Computed properties of NbAsBr (Cm)

This crystal was built from NbAsI (Cm; itself made from IrTe2 by substitution) by replacing I by Br.

The geometry is from PBE (VASP, 450 eV cutoff) under symmetry constraints. Single-point runs followed with r2SCAN (GPAW). Values from the machine-learned potential MACE-MPA-0 follow a separate relaxation.

Computing times, on virtual CPUs of a shared server
Method | k-points | One run
PBE (VASP) | 8×5×8 | not given
r2SCAN (GPAW) | 8×5×8 | 17 min on 8 CPUs
MACE-MPA-0 | n/a | under 1 s on 1 CPU
One run is the wall time to compute the 9-atom cell from scratch, at fixed geometry with those k-points, plus any analysis of its bands, orbitals and charges, which differs between methods.

The cell's proportions changed by 41% as it relaxed. A machine-learned potential finds that this structure, once disturbed, distorts and gains at least 6 meV per atom. The density of states is a broadened average over interpolated bands, and can be 20% or more from the value at the Fermi level itself. The formation energy's elemental references include the Br2 molecule.

Property | PBE | MACE-MPA-0 | r2SCAN
Formation energy (eV/atom) | −0.441 | −0.470 | n/a
Volume per atom (Å³) | 24.24 | 23.80 | n/a
Bulk modulus (GPa) | n/a | 34 | n/a
Density of states within 0.4 eV of E_F (states/eV per atom) | 0.59 | n/a | 0.54

It has no band gap in PBE, and the states at the Fermi level are mainly Nb d.

At 0 K, MACE-MPA-0 finds it unstable, with imaginary vibration in a supercell of 72 atoms (down to 84i cm⁻¹).

The crystal is monoclinic (Cm). Its primitive cell in extended XYZ format, in Å:
9
Lattice="0 3.3788 0 1.0253 0 7.1157 9.3005 -1.6894 1.569" pbc="T T T"
As 7.27 1.689 2.649
As 1.002 1.689 1.935
As 6.536 1.689 6.171
Nb 8.835 1.689 4.652
Nb 3.537 1.689 0.708
Nb 6.046 0 1.04
Br 3.388 0 6.197
Br 4.001 0 2.692
Br 9.476 0 6.706